Computed properties of Cd8S2Te3Se3 (P1)

Cd8S2Te3Se3 was derived from Cd4SSe3 (Pmn21) by replacing 50% of the Se by Te in an ordered pattern.

We optimised the atoms and lattice with plane-wave HSE06 in our DFT code. We then ran r2SCAN+SOC (our DFT code) on the result. For comparison we relaxed it with r2SCAN (our DFT code).

Computing times, on virtual CPUs of a shared AMD EPYC server
Method | k-points | One run
HSE06 (our DFT code) | 2×3×3 | 1.8 min on 4 CPUs
r2SCAN (our DFT code) | 3×4×4 | 3.1 min on 2 CPUs
r2SCAN+SOC (our DFT code) | 3×4×4 | 2.6 min on 8 CPUs
HISS (our DFT code) | 2×3×3 | 2.1 min on 4 CPUs
One run is the wall time to compute the 16-atom cell from scratch, at fixed geometry with those k-points, plus any analysis of its bands, orbitals and charges, which differs between methods. Semilocal runs correct the energies, forces and stresses of HSE06 (our DFT code) and HISS (our DFT code) for a coarse k-mesh, and a single run's time leaves them out.

The formation energy's elemental references include the S8 molecule. The HSE06 k-mesh is coarse, which can put its gap about 0.05 eV off.

The crystal is triclinic, P1 (No. 1), with a = 7.198 Å, b = 7.632 Å, c = 8.815 Å, α = 90.0°, β = 90.0°, γ = 90.0°. Its sites are S (0.879, 0.834, 0.001), (0.380, 0.173, 0.501); Se (0.382, 0.161, 0.999), (0.879, 0.325, 0.244), (0.379, 0.671, 0.753); Te (0.877, 0.839, 0.498), (0.378, 0.663, 0.248), (0.879, 0.333, 0.756); Cd (0.011, 0.145, 0.009), (0.484, 0.852, 0.510), (0.523, 0.837, 0.991), (0.025, 0.181, 0.490), (0.985, 0.658, 0.233), (0.507, 0.312, 0.256), (0.009, 0.681, 0.767), (0.485, 0.334, 0.745).

At 0 K, HSE06 finds no imaginary vibration at the zone centre. Its HSE06 energy of mixing from Cd4SSe3 and Cd4STe3 in the Pmn21 structure is +6 meV/atom.

Method | Band gap (eV) | Formation energy (eV/atom) | Volume per atom (Å³) | Harmonic-mean electron mass (m_e)
HSE06 | 1.58 | −0.695 | 30.27 | n/a
r2SCAN | 1.17 | −0.692 | 30.16 | 0.108
r2SCAN+SOC | 1.01 | n/a | n/a | n/a

In HSE06 the gap is direct. LDA in the program GPAW disagrees on the band gap, giving 0.41 eV. Local-orbital vdW-DF-C09 in the program SIESTA disagrees on the formation energy, giving −0.475 eV/atom.